Rb3AgCl4 (Pm-3m)

This crystal was modelled from RbCl (Fm-3m) by replacing 25% of the Rb by Ag in an ordered pattern.

How was it computed?
PBEsol: plane-wave DFT (Quantum ESPRESSO), gave the structure
PBE0@PBE: hybrid DFT (GPAW), at the PBEsol geometry
PET-OMAD-S: machine-learned potential, relaxed for itself

Computing times, on virtual CPUs of a shared server
Method | k-points | One run
PBEsol (Quantum ESPRESSO) | 4×4×4 | 4.1 min on 1 CPU
PBE0@PBE (GPAW) | 2×2×2 | not given
PET-OMAD-S | n/a | under 1 s on 1 CPU
One run is the wall time to compute the 8-atom cell from scratch, at fixed geometry with those k-points, plus any analysis of its bands, orbitals and charges, which differs between methods.

A machine-learned potential finds that this structure, once disturbed, distorts and gains at least 89 meV per atom.

Where are the atoms?
The crystal is cubic (Pm-3m). Its primitive cell in JSON:
{"lattice_angstrom": [[0.0, -6.2809, 0.0], [0.0, 0.0, 6.2809], [-6.2809, 0.0, 0.0]], "species": ["Cl", "Cl", "Cl", "Cl", "Ag", "Rb", "Rb", "Rb"], "fractional": [[0.5, 0.5, 0.5], [0.5, 0.0, 0.0], [0.0, 0.5, 0.0], [0.0, 0.0, 0.5], [0.0, 0.0, 0.0], [0.0, 0.5, 0.5], [0.5, 0.0, 0.5], [0.5, 0.5, 0.0]]}

What does the calculation predict?
Property | PBEsol | PBE0@PBE | PET-OMAD-S
Band gap (eV) | 1.81 | 4.19 | n/a
Formation energy (eV/atom) | −1.489 | n/a | −1.474
Volume per atom (Å³) | 30.97 | n/a | 30.90
Bulk modulus (GPa) | 21 | n/a | 20
Harmonic-mean electron mass (m_e) | 0.388 | n/a | n/a

In PBEsol the gap is indirect; the valence edge is mainly Cl p and Ag d; the conduction edge is mainly Ag s.

What is known of its stability?
At 0 K, PBEsol finds it unstable, with imaginary vibration at the zone centre (down to 118i cm⁻¹).